In7GaNSb7 (Cm)

In7GaNSb7 was derived from In7GaAsSb7 (Cm; itself made from InSb by substitution) by replacing As by N.

The geometry is from PBEsol (420 eV cutoff) under symmetry constraints. Values from the machine-learned potential PET-OMat-S and r2SCAN follow a separate relaxation.

Computing times, on virtual CPUs of a shared Intel Xeon (Granite Rapids) server
Method | k-points | One run
PBEsol | 7×4×2 | 4.6 min on 2 CPUs
r2SCAN | 7×4×2 | 2.2 min on 4 CPUs
PET-OMat-S | n/a | under 1 s on 1 CPU
One run is the wall time to compute the 16-atom cell from scratch, at fixed geometry with those k-points, plus any analysis of its bands, orbitals and charges, which differs between methods.

The density of states is a broadened average over interpolated bands, and can be 20% or more from the value at the Fermi level itself.

The crystal is monoclinic, Cm (No. 8), with a = 28.808 Å, b = 4.427 Å, c = 7.713 Å, β = 95.2°. Its sites are Ga 2a (0.9800, 0, 0.992); N 2a (0.9123, 0, 0.967); In 2a (0.4982, 0, 0.508), 2a (0.8860, 0, 0.688), 2a (0.2424, 0, 0.745), 2a (0.6172, 0, 0.895), 2a (0.3917, 0, 0.068), 2a (0.7653, 0, 0.258), 2a (0.1216, 0, 0.354); Sb 2a (0.4014, 0, 0.464), 2a (0.2924, 0, 0.073), 2a (0.6657, 0, 0.223), 2a (0.0243, 0, 0.316), 2a (0.7870, 0, 0.616), 2a (0.1456, 0, 0.713), 2a (0.5190, 0, 0.869).

At 0 K, PET-OMat-S finds it unstable, with imaginary vibration in a supercell of 64 atoms (down to 31i cm⁻¹). In PBEsol it is unstable against its elements.

Formation energy (eV/atom): PBEsol gives 0.025, PET-OMat-S gives −0.006, r2SCAN gives −0.110
Volume per atom (Å³): PBEsol gives 30.61, PET-OMat-S gives 32.43, r2SCAN gives 31.23
Bulk modulus (GPa): PET-OMat-S gives 38
Density of states within 0.4 eV of E_F (states/eV per atom): PBEsol gives 0.17, r2SCAN gives 0.14

It has no band gap in PBEsol.